Crystal record: CsRbPdSe2 (Imm2)

The starting structure is a calculated one from the Open Quantum Materials Database.

How was it computed?
We optimised the atoms and lattice with plane-wave HSE06 in our DFT code, keeping the symmetry. We then ran r2SCAN+SOC (our DFT code) on the result. For comparison we relaxed it with r2SCAN (our DFT code) and the machine-learned potential PET-OMAD-S.

Computing times, on virtual CPUs of a shared AMD EPYC server
Method | k-points | One run
HSE06 (our DFT code) | 8×8×8 | 78 s on 8 CPUs
r2SCAN (our DFT code) | 8×8×8 | 2.1 min on 1 CPU
TM (VASP) | 8×8×8 | not given
r2SCAN+SOC (our DFT code) | 8×8×8 | 1.8 min on 2 CPUs
HSE12 (VASP) | 4×4×4 | not given
PET-OMAD-S | n/a | under 1 s on 1 CPU
One run is the wall time to compute the 5-atom cell from scratch, at fixed geometry with those k-points, plus any analysis of its bands, orbitals and charges, which differs between methods.

Where are the atoms?
Orthorhombic, Imm2 (No. 44), with a = 3.834 Å, b = 7.818 Å, c = 10.486 Å
Se 4d (0, 0.206, 0.3074)
Rb 2a (0, 0, 0.6121)
Pd 2b (1/2, 0, 0.3073)
Cs 2a (0, 0, 0.9979)

What does the calculation predict?
Property | Method and value
Band gap (eV) | HSE06 gives 1.82, r2SCAN gives 1.09, r2SCAN+SOC gives 1.10
Formation energy (eV/atom) | HSE06 gives −1.033, r2SCAN gives −1.049, PET-OMAD-S gives −0.894
Volume per atom (Å³) | HSE06 gives 31.43, r2SCAN gives 31.29, PET-OMAD-S gives 30.01
Bulk modulus (GPa) | PET-OMAD-S gives 28
Harmonic-mean electron mass (m_e) | r2SCAN gives 0.799, r2SCAN+SOC gives 0.791
Harmonic-mean hole mass (m_e) | r2SCAN gives 1.23, r2SCAN+SOC gives 1.28
Shear modulus (GPa) | PET-OMAD-S gives 13
Debye temperature from elasticity (K) | PET-OMAD-S gives 165
Highest TO phonon at Γ (cm⁻¹) | PET-OMAD-S gives 231

In HSE06 the gap is indirect.

What is known of its stability?
At 0 K, PBEsol in our DFT code finds no imaginary vibration at the zone centre.